Relaxed structures: PtAu2

A uniaxial stress strained PtAu2 along [100]. Positive strain is tensile. Indices refer to the conventional cell of the ordered crystal (C2/m). On the cubic axes of the simpler crystal in which Pt and Au aren't told apart, [100] is of the type <210>. The atoms and the rest of the lattice relaxed, so that the only stress is the imposed one.

PtAu2 (C2/m), relaxed in r2SCAN+SOC:
{"group": "C2/m", "cell": {"a": 8.976, "b": 4.068, "c": 5.721, "beta": 107.47}, "sites": [["Au", "2a", 0, 0, 0], ["Au", "2c", 0, 0, 0.5], ["Au", "4i", 0.166, 0.5, 0.332], ["Pt", "4i", 0.1695, 0.5, 0.8371]]}

PtAu2 (C2/m), relaxed in HSEsol:
{"group": "C2/m", "cell": {"a": 8.974, "b": 3.974, "c": 5.734, "beta": 108.32}, "sites": [["Au", "2a", 0, 0, 0], ["Au", "2c", 0, 0, 0.5], ["Au", "4i", 0.1665, 0.5, 0.3314], ["Pt", "4i", 0.1685, 0.5, 0.8366]]}

PtAu2 (C2/m), -2.4% uniaxial strain along [100], relaxed in r2SCAN:
{"group": "C2/m", "cell": {"a": 8.855, "b": 4.135, "c": 5.689, "beta": 105.71}, "sites": [["Au", "2a", 0, 0, 0], ["Au", "2c", 0, 0, 0.5], ["Au", "4i", 0.1659, 0.5, 0.3321], ["Pt", "4i", 0.1697, 0.5, 0.8372]]}

PtAu2 (C2/m), -2.4% uniaxial strain along [100], relaxed in PBEsol:
{"group": "C2/m", "cell": {"a": 8.783, "b": 4.092, "c": 5.657, "beta": 106.13}, "sites": [["Au", "2a", 0, 0, 0], ["Au", "2c", 0, 0, 0.5], ["Au", "4i", 0.1659, 0.5, 0.3323], ["Pt", "4i", 0.1693, 0.5, 0.8371]]}

PtAu2 (C2/m), -2.4% uniaxial strain along [100], relaxed in HSE06:
{"group": "C2/m", "cell": {"a": 8.832, "b": 4.1, "c": 5.745, "beta": 105.85}, "sites": [["Au", "2a", 0, 0, 0], ["Au", "2c", 0, 0, 0.5], ["Au", "4i", 0.1664, 0.5, 0.331], ["Pt", "4i", 0.1686, 0.5, 0.8364]]}

PtAu2 (C2/m), -1.2% uniaxial strain along [100], relaxed in r2SCAN:
{"group": "C2/m", "cell": {"a": 8.961, "b": 4.079, "c": 5.746, "beta": 107.49}, "sites": [["Au", "2a", 0, 0, 0], ["Au", "2c", 0, 0, 0.5], ["Au", "4i", 0.166, 0.5, 0.3316], ["Pt", "4i", 0.1694, 0.5, 0.8371]]}

PtAu2 (C2/m), -1.2% uniaxial strain along [100], relaxed in PBEsol:
{"group": "C2/m", "cell": {"a": 8.889, "b": 4.045, "c": 5.696, "beta": 107.54}, "sites": [["Au", "2a", 0, 0, 0], ["Au", "2c", 0, 0, 0.5], ["Au", "4i", 0.1661, 0.5, 0.332], ["Pt", "4i", 0.1691, 0.5, 0.8369]]}

PtAu2 (C2/m), -1.2% uniaxial strain along [100], relaxed in HSE06:
{"group": "C2/m", "cell": {"a": 8.939, "b": 4.06, "c": 5.769, "beta": 107.15}, "sites": [["Au", "2a", 0, 0, 0], ["Au", "2c", 0, 0, 0.5], ["Au", "4i", 0.1665, 0.5, 0.3311], ["Pt", "4i", 0.1686, 0.5, 0.8367]]}

PtAu2 (C2/m), +1.2% uniaxial strain along [100], relaxed in r2SCAN:
{"group": "C2/m", "cell": {"a": 9.182, "b": 3.997, "c": 5.794, "beta": 109.32}, "sites": [["Au", "2a", 0, 0, 0], ["Au", "2c", 0, 0, 0.5], ["Au", "4i", 0.1663, 0.5, 0.3316], ["Pt", "4i", 0.1691, 0.5, 0.8373]]}

PtAu2 (C2/m), +1.2% uniaxial strain along [100], relaxed in PBEsol:
{"group": "C2/m", "cell": {"a": 9.108, "b": 3.964, "c": 5.741, "beta": 109.18}, "sites": [["Au", "2a", 0, 0, 0], ["Au", "2c", 0, 0, 0.5], ["Au", "4i", 0.1663, 0.5, 0.3319], ["Pt", "4i", 0.1689, 0.5, 0.837]]}

PtAu2 (C2/m), +1.2% uniaxial strain along [100], relaxed in HSE06:
{"group": "C2/m", "cell": {"a": 9.159, "b": 3.988, "c": 5.795, "beta": 108.83}, "sites": [["Au", "2a", 0, 0, 0], ["Au", "2c", 0, 0, 0.5], ["Au", "4i", 0.1666, 0.5, 0.3312], ["Pt", "4i", 0.1687, 0.5, 0.8369]]}

PtAu2 (C2/m), +2.4% uniaxial strain along [100], relaxed in r2SCAN:
{"group": "C2/m", "cell": {"a": 9.291, "b": 3.958, "c": 5.802, "beta": 109.59}, "sites": [["Au", "2a", 0, 0, 0], ["Au", "2c", 0, 0, 0.5], ["Au", "4i", 0.1665, 0.5, 0.3317], ["Pt", "4i", 0.1691, 0.5, 0.8374]]}

PtAu2 (C2/m), +2.4% uniaxial strain along [100], relaxed in PBEsol:
{"group": "C2/m", "cell": {"a": 9.216, "b": 3.927, "c": 5.747, "beta": 109.5}, "sites": [["Au", "2a", 0, 0, 0], ["Au", "2c", 0, 0, 0.5], ["Au", "4i", 0.1664, 0.5, 0.3319], ["Pt", "4i", 0.169, 0.5, 0.837]]}

PtAu2 (C2/m), +2.4% uniaxial strain along [100], relaxed in r2SCAN+SOC:
{"group": "C2/m", "cell": {"a": 9.194, "b": 3.998, "c": 5.745, "beta": 108.98}, "sites": [["Au", "2a", 0, 0, 0], ["Au", "2c", 0, 0, 0.5], ["Au", "4i", 0.1662, 0.5, 0.3319], ["Pt", "4i", 0.1695, 0.5, 0.837]]}

PtAu2 (C2/m), +2.4% uniaxial strain along [100], relaxed in HSEsol:
{"group": "C2/m", "cell": {"a": 9.189, "b": 3.907, "c": 5.745, "beta": 109.26}, "sites": [["Au", "2a", 0, 0, 0], ["Au", "2c", 0, 0, 0.5], ["Au", "4i", 0.1667, 0.5, 0.3315], ["Pt", "4i", 0.1685, 0.5, 0.8367]]}

PtAu2 (C2/m), +2.4% uniaxial strain along [100], relaxed in HSE06:
{"group": "C2/m", "cell": {"a": 9.267, "b": 3.952, "c": 5.799, "beta": 109.16}, "sites": [["Au", "2a", 0, 0, 0], ["Au", "2c", 0, 0, 0.5], ["Au", "4i", 0.1668, 0.5, 0.3313], ["Pt", "4i", 0.1688, 0.5, 0.8371]]}

PtAu2 (C2/m), +2.4% uniaxial strain along [100], other dimensions held, relaxed in r2SCAN:
{"group": "C2/m", "cell": {"a": 9.291, "b": 4.034, "c": 5.795, "beta": 109.07}, "sites": [["Au", "2a", 0, 0, 0], ["Au", "2c", 0, 0, 0.5], ["Au", "4i", 0.1662, 0.5, 0.3316], ["Pt", "4i", 0.1697, 0.5, 0.8377]]}

PtAu2 (C2/m), +2.4% uniaxial strain along [100], other dimensions held, relaxed in PBEsol:
{"group": "C2/m", "cell": {"a": 9.216, "b": 4.001, "c": 5.74, "beta": 108.99}, "sites": [["Au", "2a", 0, 0, 0], ["Au", "2c", 0, 0, 0.5], ["Au", "4i", 0.1662, 0.5, 0.3319], ["Pt", "4i", 0.1695, 0.5, 0.8374]]}

PtAu2 (C2/m), +2.4% uniaxial strain along [100], other dimensions held, relaxed in HSE06:
{"group": "C2/m", "cell": {"a": 9.267, "b": 4.021, "c": 5.802, "beta": 108.6}, "sites": [["Au", "2a", 0, 0, 0], ["Au", "2c", 0, 0, 0.5], ["Au", "4i", 0.1667, 0.5, 0.3311], ["Pt", "4i", 0.1691, 0.5, 0.8373]]}
